Computed properties of Nb2GaN (P63/mmc)

The starting structure is a calculated one from the Open Quantum Materials Database.

The geometry is from PBEsol (our DFT code, 420 eV cutoff) under symmetry constraints. Single-point runs followed with the hybrid HSE06 (our DFT code) and the hybrid HSEsol (our DFT code). Values from the machine-learned potential PET-OMAD-S follow a separate relaxation.

Computing times, on virtual CPUs of a shared AMD EPYC server
Method | k-points | One run
PBEsol (our DFT code) | 14×14×3 | 25 s on 1 CPU
r2SCAN (VASP) | 14×14×3 | not given
HSE06 (our DFT code) | 13×13×3 | 28 s on 8 CPUs
HSEsol (our DFT code) | 13×13×3 | 28 s on 8 CPUs
PET-OMAD-S | n/a | under 1 s on 1 CPU
One run is the wall time to compute the 8-atom cell from scratch, at fixed geometry with those k-points, plus any analysis of its bands, orbitals and charges, which differs between methods.

HSE06 tends to make a metal's bands too wide and its moments too large, so a GGA is often nearer to measurement. HSEsol tends to make a metal's bands too wide and its moments too large, so a GGA is often nearer to measurement. HSEsol is HSE06's screened hybrid on PBEsol in place of PBE. The density of states is a broadened average over interpolated bands, and can be 20% or more from the value at the Fermi level itself.

Property | Method and value
Formation energy (eV/atom) | PBEsol gives −0.818, PET-OMAD-S gives −0.829
Volume per atom (Å³) | PBEsol gives 13.94, PET-OMAD-S gives 13.78
Bulk modulus (GPa) | PBEsol gives 190, PET-OMAD-S gives 181
Density of states at E_F (states/eV per atom) | PBEsol gives 0.42, HSE06 gives 0.32, HSEsol gives 0.32
Shear modulus (GPa) | PBEsol gives 92, PET-OMAD-S gives 79
Debye temperature from elasticity (K) | PBEsol gives 466, PET-OMAD-S gives 434
Highest phonon at Γ (cm⁻¹) | PBEsol gives 570, PET-OMAD-S gives 552

It has no band gap in PBEsol, and the states at the Fermi level are mainly Nb d. It has none in HSE06 or HSEsol either.

At 0 K, PBEsol finds no imaginary vibration at the zone centre.

data_Nb2GaN
_symmetry_space_group_name_H-M 'P63/mmc'
_symmetry_Int_Tables_number 194
_cell_length_a 3.124
_cell_length_b 3.124
_cell_length_c 13.191
_cell_angle_alpha 90
_cell_angle_beta 90
_cell_angle_gamma 120
loop_
_atom_site_label
_atom_site_fract_x
_atom_site_fract_y
_atom_site_fract_z
N1 0 0 0
Ga1 0.3333 0.6667 0.25
Nb1 0.6667 0.3333 0.088